Relaxed structures: Co4GeSi

In Co4GeSi, the spins of the Co atoms were started parallel, alternating in sign from one plane of Co to the next, or absent. Indices refer to the conventional cell of the ordered crystal (Pmc21). The atoms, the lattice and the sizes of the moments relaxed in each state.

Co4GeSi (Pmc21), spins ferromagnetic, relaxed in PBEsol (GPAW):
{"group": "Pmc2_1", "cell": {"a": 3.726, "b": 7.078, "c": 4.896}, "sites": [["Co", "2a", 0, 0.1913, 0.8232], ["Co", "2a", 0, 0.471, 0.4634], ["Co", "2b", 0.5, 0.0314, 0.5434], ["Co", "2b", 0.5, 0.3205, 0.169], ["Ge", "2a", 0, 0.1449, 0.2996], ["Si", "2b", 0.5, 0.3566, 0.7014]]}

Co4GeSi (Pmc21), no spin, relaxed in PBEsol (GPAW):
{"group": "Pmc2_1", "cell": {"a": 3.715, "b": 7.096, "c": 4.887}, "sites": [["Co", "2a", 0, 0.1908, 0.8244], ["Co", "2a", 0, 0.4704, 0.4609], ["Co", "2b", 0.5, 0.031, 0.5457], ["Co", "2b", 0.5, 0.3209, 0.168], ["Ge", "2a", 0, 0.1446, 0.301], ["Si", "2b", 0.5, 0.3568, 0.7001]]}
